Relaxed structures: SnGeSi4

Films of SnGeSi4 with (010) faces were cut to different thicknesses. Hydrogen caps every broken bond. Indices refer to the conventional cell of the ordered crystal (Imm2). On the tetragonal axes of the simpler crystal in which Si and Ge aren't told apart, (010) is of the type {100}. The in-plane lattice was held at the bulk's, and all atoms relaxed.

SnGeSi4 (Imm2), relaxed in PBE (GPAW):
{"group": "Imm2", "cell": {"a": 4.034, "b": 4.039, "c": 17.171}, "sites": [["Ge", "2b", 0, 0.5, 0.8385], ["Si", "2a", 0, 0, 0.2582], ["Si", "2a", 0, 0, 0.5723], ["Si", "2a", 0, 0, 0.9193], ["Si", "2b", 0, 0.5, 0.4962], ["Sn", "2b", 0, 0.5, 0.1656]]}

The (010) surface of SnGeSi4 (Imm2), 4.0 Å film, hydrogen-capped, relaxed in PBE (GPAW):
24
Lattice="4.0336 0 0 0 17.171 0 0 0 17.7631" pbc="T T F"
H 2.017 12.442 6.405
H 2.017 6.639 6.535
H 0 3.521 6.631
H 0 9.064 6.58
H 2.017 0.825 6.837
H 0 14.923 6.805
Si 0 4.41 7.846
Ge 2.017 5.753 7.826
Si 0 9.9 7.831
Sn 2.017 11.461 7.829
Si 0 15.805 8.025
Si 2.017 17.092 8.043
Si 2.017 7.22 9.738
Si 0 8.506 9.721
Si 2.017 1.315 9.933
Sn 0 2.875 9.934
Si 2.017 12.995 9.918
Ge 0 14.339 9.937
H 0 9.411 10.926
H 2.017 6.337 10.958
H 2.017 12.107 11.132
H 2.017 0.479 11.183
H 0 15.225 11.228
H 0 3.857 11.358

The (010) surface of SnGeSi4 (Imm2), 6.1 Å film, hydrogen-capped, relaxed in PBE (GPAW):
30
Lattice="4.0336 0 0 0 17.171 0 0 0 19.7801" pbc="T T F"
H 2.017 12.296 6.355
H 0 3.64 6.561
H 2.017 6.752 6.666
H 0 8.958 6.744
H 0 14.918 6.716
H 2.017 0.851 6.759
Si 0 4.447 7.832
Sn 2.017 11.414 7.845
Ge 2.017 5.794 7.906
Si 0 15.811 7.929
Si 0 9.85 7.957
Si 2.017 17.101 7.953
Si 2.017 1.27 9.89
Sn 0 2.859 9.89
Si 2.017 7.184 9.89
Si 0 8.502 9.89
Si 2.017 13.018 9.89
Ge 0 14.393 9.89
Si 0 9.85 11.823
Si 2.017 17.101 11.827
Si 0 4.447 11.948
Ge 2.017 5.794 11.874
Sn 2.017 11.414 11.935
Si 0 15.811 11.851
H 2.017 0.851 13.021
H 0 8.958 13.036
H 2.017 6.752 13.114
H 0 14.918 13.064
H 0 3.64 13.219
H 2.017 12.296 13.425

The (010) surface of SnGeSi4 (Imm2), 8.1 Å film, hydrogen-capped, relaxed in PBE (GPAW):
36
Lattice="4.0336 0 0 0 17.171 0 0 0 21.7971" pbc="T T F"
H 2.017 12.221 6.29
H 0 3.683 6.537
H 2.017 6.78 6.693
H 0 14.95 6.712
H 2.017 0.886 6.799
H 0 8.899 6.777
Si 0 4.464 7.824
Sn 2.017 11.381 7.805
Ge 2.017 5.81 7.925
Si 0 15.831 7.935
Si 0 9.82 7.968
Si 2.017 17.117 7.979
Si 2.017 13.005 9.831
Si 2.017 1.273 9.927
Sn 0 2.867 9.876
Si 2.017 7.183 9.926
Si 0 8.506 9.93
Ge 0 14.381 9.874
Ge 2.017 5.795 11.923
Si 0 9.858 11.87
Sn 2.017 11.453 11.921
Si 0 15.769 11.871
Si 2.017 17.092 11.867
Si 0 4.419 11.966
Si 2.017 1.235 13.829
Si 0 8.531 13.818
Si 2.017 7.246 13.862
Ge 0 14.395 13.872
Sn 0 2.795 13.992
Si 2.017 13.05 13.973
H 2.017 0.313 15.02
H 0 9.471 14.998
H 2.017 6.365 15.085
H 0 15.366 15.104
H 2.017 12.268 15.26
H 0 3.635 15.507
